Relaxed structures: LaRh3B2

In LaRh3B2, every Rh atom was replaced by Ni or Ir. Each began in the structure of LaRh3B2, and the atoms and the lattice relaxed within its symmetry.

LaNi3B2 (P6/mmm), unstable to distortion according to a learned potential, relaxed in PBEsol (VASP):
{"group": "P6/mmm", "cell": {"a": 5.12, "c": 3.036}, "sites": [["B", "2c", "1/3", "2/3", 0], ["La", "1a", 0, 0, 0], ["Ni", "3g", 0, 0.5, 0.5]]}

LaIr3B2 (P6/mmm), relaxed in PBEsol (VASP):
{"group": "P6/mmm", "cell": {"a": 5.535, "c": 3.091}, "sites": [["B", "2c", "1/3", "2/3", 0], ["Ir", "3g", 0, 0.5, 0.5], ["La", "1a", 0, 0, 0]]}

LaNi3B2 (P6/mmm), held on the lattice of LaRh3B2, spin-polarized, relaxed in r2SCAN (VASP):
{"group": "P6/mmm", "cell": {"a": 5.491, "c": 3.14}, "sites": [["B", "2c", "1/3", "2/3", 0], ["La", "1a", 0, 0, 0], ["Ni", "3g", 0, 0.5, 0.5]]}

LaNi3B2 (P6/mmm), held on the lattice of LaRh3B2, spin-polarized, relaxed in PBEsol (VASP):
{"group": "P6/mmm", "cell": {"a": 5.448, "c": 3.116}, "sites": [["B", "2c", "1/3", "2/3", 0], ["La", "1a", 0, 0, 0], ["Ni", "3g", 0, 0.5, 0.5]]}
